Monoclinic Co4PtSi10 from first principles

Co4PtSi10 was modelled from Co4NiSi10 (C2/m; itself made from CoSi2 by substitution) by replacing Ni by Pt.

We optimised the atoms and lattice with plane-wave PBE, keeping the symmetry. For comparison we relaxed it with the machine-learned potential MACE-MPA-0 and r2SCAN.

Computing times, on virtual CPUs of a shared Intel Xeon (Granite Rapids) server
Method | k-points | One run
PBE | 8×8×8 | 2.2 min on 8 CPUs
r2SCAN | 8×8×8 | 4.2 min on 2 CPUs
MACE-MPA-0 | n/a | under 1 s on 1 CPU
One run is the wall time to compute the 15-atom cell from scratch, at fixed geometry with those k-points, plus any analysis of its bands, orbitals and charges, which differs between methods.

The density of states is a broadened average over interpolated bands, and can be 20% or more from the value at the Fermi level itself. The properties listed below are for a state with no moment on Co.

Method | Formation energy (eV/atom) | Volume per atom (Å³) | Bulk modulus (GPa) | Density of states within 0.4 eV of E_F (states/eV per atom)
PBE | −0.465 | 13.44 | n/a | 0.31
MACE-MPA-0 | −0.478 | 13.57 | 170 | n/a
r2SCAN | −0.428 | 13.10 | n/a | 0.26

It has no band gap in PBE.

At 0 K, MACE-MPA-0 finds no imaginary vibration in a supercell of 60 atoms.

The crystal is monoclinic (C2/m). Its primitive cell in fractional coordinates:
a, b, c = 3.816, 6.616, 8.778 Å; α, β, γ = 81.29°, 77.44°, 106.76°
Si 0.9432 0.0578 0.1713
Si 0.8515 0.1523 0.4495
Si 0.7645 0.2592 0.7301
Si 0.6559 0.3702 0.0583
Si 0.5514 0.4534 0.3506
Si 0.4486 0.5466 0.6494
Si 0.3441 0.6298 0.9417
Si 0.2355 0.7408 0.2699
Si 0.1485 0.8477 0.5505
Si 0.0568 0.9422 0.8287
Co 0.3034 0.1998 0.593
Co 0.1036 0.4089 0.2018
Co 0.8964 0.5911 0.7982
Co 0.6966 0.8002 0.407
Pt 0.5 0 0